Trigonal LaZrBr2 from first principles

The starting structure is that of LaBr (R-3m), with half of the La replaced by Zr in one ordered arrangement.

Method
PBE+D3(BJ): plane-wave DFT (VASP), gave the structure

Computing times, on virtual CPUs of a shared server
Method | k-points | One run
PBE+D3(BJ) (VASP) | 11×11×11 | 4.2 min on 2 CPUs
One run is the wall time to compute the 4-atom cell from scratch, at fixed geometry with those k-points, plus any analysis of its bands, orbitals and charges, which differs between methods.

The density of states is a broadened average over interpolated bands, and can be 20% or more from the value at the Fermi level itself. The formation energy's elemental references include the Br2 molecule. The Fermi velocity is from interpolated bands, which at times puts it 10 to 20% too low. The k-mesh alone can make changes of about 3% in the density of states, so its trend here is hardly resolved.

Structure
{"space_group": "R3m (No. 160, hexagonal axes)", "abc_angstrom": [3.689, 3.689, 29.356], "angles": [90, 90, 120], "sites": [["Br", "3a", 0, 0, 0.3892], ["Br", "3a", 0, 0, 0.6172], ["Zr", "3a", 0, 0, 0.117], ["La", "3a", 0, 0, 0.8766]]}

Properties
Method | Formation energy (eV/atom) | Volume per atom (Å³) | Density of states at E_F (states/eV per atom) | Mean Fermi velocity (10⁵ m/s)
PBE+D3(BJ) | −1.103 | 28.82 | 1.12 | 1.0

It has no band gap in PBE+D3(BJ), and the states at the Fermi level are mainly Zr d and La d.